AgInH2O2 (Amm2)

This crystal was derived from NaLiH2O2 (Amm2; itself made from NaOH by substitution) by replacing Na by K, then replacing Li by In, then replacing K by Ag.

How was it computed?
We optimised the atoms and lattice with plane-wave rev-vdW-DF2 in VASP, keeping the symmetry.

Computing times, on virtual CPUs of a shared server
Method | k-points | One run
rev-vdW-DF2 (VASP) | 9×10×10 | 2.1 min on 6 CPUs
One run is the wall time to compute the 6-atom cell from scratch, at fixed geometry with those k-points, plus any analysis of its bands, orbitals and charges, which differs between methods.

A machine-learned potential finds that this structure, once disturbed, distorts and gains at least 193 meV per atom. The density of states is a broadened average over interpolated bands, and can be 20% or more from the value at the Fermi level itself.

Where are the atoms?
The crystal is orthorhombic (Amm2). Its primitive cell in POSCAR format:
AgInH2O2
1.0
3.3749 0 0
0 1.9728 5.2666
0 -1.9728 5.2666
H In O Ag
2 1 2 1
Direct
0 0.9213 0.9213
0.5 0.0642 0.0642
0 0.628 0.628
0.5 0.1576 0.1576
0 0.8288 0.8288
0.5 0.4001 0.4001

What does the calculation predict?
Property | rev-vdW-DF2
Formation energy (eV/atom) | −0.612
Volume per atom (Å³) | 11.69
Density of states at E_F (states/eV per atom) | 0.01

It has no band gap in rev-vdW-DF2.